Relaxed structures: B6N3AsP2

In B6N3AsP2, one P atom in 4 (site 2 of 2) was replaced by Ge or Sn. All runs used one cell of 24 atoms, in which the atoms and the lattice relaxed.

Ge substituting for P (site 2 of 2) in B6N3AsP2 (Cm), 1 in 4, relaxed in PBEsol (VASP):
24
Lattice="0.0116 -2.8469 4.8815 -0.0113 -2.8477 -4.8821 7.7079 -1.424 0.0179" pbc="T T T"
N 4.121 -4.27 -3.078
N 1.757 -2.848 -2.954
B 3.34 -2.85 -2.603
B 5.564 -4.27 -2.491
B 1.098 -4.266 -2.298
Ge 3.398 -5.691 -0.646
N 0.936 -4.265 -0.572
P 5.998 -4.257 -0.646
P 3.411 -2.851 -0.595
N 0.959 -1.43 -0.572
B 7.14 -5.687 -0.184
B 7.173 -2.853 -0.19
B 1.586 -5.693 0.108
B 1.608 -2.848 0.083
B 4.36 -4.236 0.283
B 4.359 -1.458 0.278
As 6.871 -5.695 1.798
N 4.135 -4.273 1.808
As 6.869 -2.848 1.795
N 1.769 -2.848 1.858
B 3.337 -2.846 2.251
B 5.579 -4.274 2.395
B 1.118 -4.276 2.581
P 6.02 -4.284 4.239

Sn substituting for P (site 2 of 2) in B6N3AsP2 (Cm), 1 in 4, relaxed in PBEsol (VASP):
24
Lattice="0.0123 -2.8764 4.9454 -0.0104 -2.8794 -4.9472 7.7638 -1.4415 0.0176" pbc="T T T"
N 4.17 -4.33 -3.132
N 1.751 -2.88 -2.971
B 3.365 -2.884 -2.658
B 5.629 -4.321 -2.521
B 1.079 -4.306 -2.328
Sn 3.441 -5.75 -0.675
P 6.066 -4.291 -0.657
N 0.907 -4.308 -0.562
P 3.422 -2.887 -0.618
N 0.955 -1.45 -0.567
B 7.162 -5.746 -0.172
B 7.233 -2.89 -0.185
B 1.597 -2.882 0.08
B 1.52 -5.749 0.164
B 4.474 -4.185 0.321
B 4.471 -1.569 0.312
As 6.899 -5.756 1.827
N 4.187 -4.309 1.822
N 1.771 -2.882 1.837
As 6.906 -2.88 1.824
B 3.346 -2.878 2.185
B 5.646 -4.317 2.434
B 1.105 -4.327 2.609
P 6.095 -4.345 4.294
